Computed properties of TaCoNiAl (P3m1)

TaCoNiAl was built from TaCo2Al (Fm-3m) by making a 3 + 3 superlattice of Co and Ni (111) planes.

How was it computed?
r2SCAN: meta-GGA DFT (our DFT code), gave the structure
PBEsol: plane-wave DFT (our DFT code), relaxed for itself
PBEsol+SOC: plane-wave DFT (VASP), at the r2SCAN geometry

Computing times, on virtual CPUs of a shared AMD EPYC server
Method | k-points | One run
r2SCAN (our DFT code) | 9×9×3 | 3.7 min on 1 CPU
PBEsol (our DFT code) | 9×9×3 | 2 min on 1 CPU
PBEsol+SOC (VASP) | 9×9×3 | not given
PBEsol+DMFT (w2dynamics) | 10×10×4 | not given
One run is the wall time to compute the 12-atom cell from scratch, at fixed geometry with those k-points, plus any analysis of its bands, orbitals and charges, which differs between methods. DMFT's k-points and times are for primitive cells, which can have fewer atoms, and one run covers its bands and all the iterations of its loop.

r2SCAN tends to overstate a metal's moments. Bulk TaCoNiAl (3 + 3 superlattice) was computed with parallel spins. At its relaxed geometry under PBEsol, the lower of two antiparallel starts ends within 15 meV per magnetic atom, so the true order is left open. That test may not hold for r2SCAN, which finds much larger moments.

Where are the atoms?
The crystal is trigonal, P3m1 (No. 156), with a = 4.198 Å, c = 10.278 Å. Its sites are Al 1c (2/3, 1/3, 0.8339), 1a (0, 0, 0.5003), 1b (1/3, 2/3, 0.1653); Ni 1a (0, 0, 0.7541), 1b (1/3, 2/3, 0.4100), 1c (2/3, 1/3, 0.5850); Co 1c (2/3, 1/3, 0.0846), 1b (1/3, 2/3, 0.9147), 1a (0, 0, 0.2514); Ta 1a (0, 0, 0.0016), 1b (1/3, 2/3, 0.6657), 1c (2/3, 1/3, 1/3).

What is known of its stability?
At 0 K, PBEsol finds no imaginary vibration at the zone centre.

What does the calculation predict?
Formation energy (eV/atom): r2SCAN gives −0.483, PBEsol gives −0.465
Spin moment per atom (μB): r2SCAN gives 0.33, PBEsol gives 0.21, PBEsol+SOC gives 0.22
Volume per atom (Å³): r2SCAN gives 13.07, PBEsol gives 12.85
Bulk modulus (GPa): r2SCAN gives 207, PBEsol gives 213

It has no band gap in r2SCAN, and the states at the Fermi level are mainly Ni d and Ta d. The force field EAM disagrees on the bulk modulus, giving 132 GPa. Dynamical mean-field theory (PBEsol+DMFT in w2dynamics; U = 7.3 eV and J = 0.88 eV on Co d; U = 8.5 eV and J = 0.93 eV on Ni d) describes the paramagnet at 600 K. Such results depend on U and J. The paramagnet is a Fermi liquid. It has a mass enhancement of 1.6 and no large unscreened d moment.